Relaxed structures: Ca4Pt4AlCd

In Ca4Pt4AlCd, every Pt atom was replaced by Ni, Pd or Au. Each began in the structure of Ca4Pt4AlCd, and the atoms and the lattice relaxed within its symmetry.

Ca4Pt4AlCd (Pmmm), relaxed in r2SCAN (VASP):
{"group": "Pmmm", "cell": {"a": 4.293, "b": 5.8, "c": 8.789}, "sites": [["Al", "1g", 0, 0.5, 0.5], ["Ca", "2q", 0, 0, 0.3026], ["Ca", "2t", 0.5, 0.5, 0.1998], ["Cd", "1b", 0.5, 0, 0], ["Pt", "2m", 0, 0.2756, 0], ["Pt", "2p", 0.5, 0.2483, 0.5]]}

Ca4Pt4AlCd (Pmmm), relaxed in PBEsol (GPAW):
{"group": "Pmmm", "cell": {"a": 4.281, "b": 5.732, "c": 8.716}, "sites": [["Al", "1g", 0, 0.5, 0.5], ["Ca", "2q", 0, 0, 0.3014], ["Ca", "2t", 0.5, 0.5, 0.1997], ["Cd", "1b", 0.5, 0, 0], ["Pt", "2m", 0, 0.2735, 0], ["Pt", "2p", 0.5, 0.246, 0.5]]}

Ca4Ni4AlCd (Pmmm), relaxed in PBEsol (GPAW):
{"group": "Pmmm", "cell": {"a": 4.103, "b": 5.442, "c": 8.77}, "sites": [["Al", "1g", 0, 0.5, 0.5], ["Ca", "2q", 0, 0, 0.3023], ["Ca", "2t", 0.5, 0.5, 0.2007], ["Cd", "1b", 0.5, 0, 0], ["Ni", "2m", 0, 0.2864, 0], ["Ni", "2p", 0.5, 0.2505, 0.5]]}

Ca4Pd4AlCd (Pmmm), relaxed in PBEsol (GPAW):
{"group": "Pmmm", "cell": {"a": 4.295, "b": 5.763, "c": 8.779}, "sites": [["Al", "1g", 0, 0.5, 0.5], ["Ca", "2q", 0, 0, 0.3], ["Ca", "2t", 0.5, 0.5, 0.1982], ["Cd", "1b", 0.5, 0, 0], ["Pd", "2m", 0, 0.2702, 0], ["Pd", "2p", 0.5, 0.2499, 0.5]]}

Ca4Au4AlCd (Pmmm), relaxed in PBEsol (GPAW):
{"group": "Pmmm", "cell": {"a": 4.312, "b": 6.17, "c": 8.773}, "sites": [["Al", "1g", 0, 0.5, 0.5], ["Au", "2m", 0, 0.2773, 0], ["Au", "2p", 0.5, 0.2365, 0.5], ["Ca", "2q", 0, 0, 0.3009], ["Ca", "2t", 0.5, 0.5, 0.2037], ["Cd", "1b", 0.5, 0, 0]]}

Ca4Ni4AlCd (Pmmm), held on the lattice of Ca4Pt4AlCd, relaxed in r2SCAN (VASP):
{"group": "Pmmm", "cell": {"a": 4.292, "b": 5.8, "c": 8.789}, "sites": [["Al", "1g", 0, 0.5, 0.5], ["Ca", "2q", 0, 0, 0.3038], ["Ca", "2t", 0.5, 0.5, 0.1985], ["Cd", "1b", 0.5, 0, 0], ["Ni", "2m", 0, 0.2944, 0], ["Ni", "2p", 0.5, 0.284, 0.5]]}

Ca4Ni4AlCd (Pmmm), held on the lattice of Ca4Pt4AlCd, relaxed in PBEsol (GPAW):
{"group": "Pmmm", "cell": {"a": 4.281, "b": 5.732, "c": 8.716}, "sites": [["Al", "1g", 0, 0.5, 0.5], ["Ca", "2q", 0, 0, 0.3025], ["Ca", "2t", 0.5, 0.5, 0.1984], ["Cd", "1b", 0.5, 0, 0], ["Ni", "2m", 0, 0.2908, 0], ["Ni", "2p", 0.5, 0.2773, 0.5]]}
